Tetragonal K3RbCl8F4 from first principles

K3RbCl8F4 was built from RbCl2F (P4/mmm) by replacing 75% of the Rb by K in an ordered pattern.

We optimised the atoms and lattice with plane-wave HSE06 in VASP, keeping the symmetry. We then ran rSCAN (VASP) on the result. For comparison we relaxed it with r2SCAN (VASP) and the machine-learned potential PET-MAD-S 1.6+D3(BJ).

Computing times, on virtual CPUs of a shared Intel Xeon server
Method | k-points | One run
HSE06 (VASP) | 2×2×2 | 5.9 min on 8 CPUs
r2SCAN (VASP) | 4×4×4 | 3.4 min on 8 CPUs
rSCAN (VASP) | 4×4×4 | 9.9 min on 4 CPUs
HSE12 (VASP) | 2×2×2 | 3.2 min on 12 CPUs
PET-MAD-S 1.6+D3(BJ) | n/a | under 1 s on 1 CPU
One run is the wall time to compute the 16-atom cell from scratch, at fixed geometry with those k-points, plus any analysis of its bands, orbitals and charges, which differs between methods. Semilocal runs correct the energies, forces and stresses of HSE06 (VASP) for a coarse k-mesh, and a single run's time leaves them out.

The HSE06 k-mesh is coarse, which can put its gap about 0.05 eV off.

Property | HSE06 | r2SCAN | PET-MAD-S 1.6+D3(BJ) | rSCAN
Band gap (eV) | 4.16 | 2.69 | n/a | 2.86
Formation energy (eV/atom) | −1.403 | −1.539 | −1.606 | n/a
Volume per atom (Å³) | 25.94 | 24.93 | 24.54 | n/a
Harmonic-mean electron mass (m_e) | 0.623 | 0.565 | n/a | n/a

In HSE06 the gap is indirect; the valence edge is mainly Cl p; the conduction edge is mainly Cl p.

At 0 K, PET-MAD-S 1.6+D3(BJ) finds almost no stiffness against one strain.

The crystal is tetragonal (I4/mmm). Its primitive cell in extended XYZ format, in Å:
16
Lattice="0 7.6777 0 -7.6777 0 0 3.8389 3.8389 7.0403" pbc="T T T"
F -5.807 1.871 0
F -1.871 1.871 0
F -5.807 5.807 0
F -1.871 5.807 0
Cl -5.772 1.906 2.516
Cl -1.906 1.906 2.516
Cl -5.772 5.772 2.516
Cl -1.906 5.772 2.516
Cl 1.933 9.611 4.524
Cl -1.933 9.611 4.524
Cl 1.933 5.745 4.524
Cl -1.933 5.745 4.524
K 0 0 0
K -3.839 0 0
K 0 3.839 0
Rb -3.839 3.839 0

Rb has 4 F at 2.78 Å; K has 4 F at 2.65 to 2.72 Å.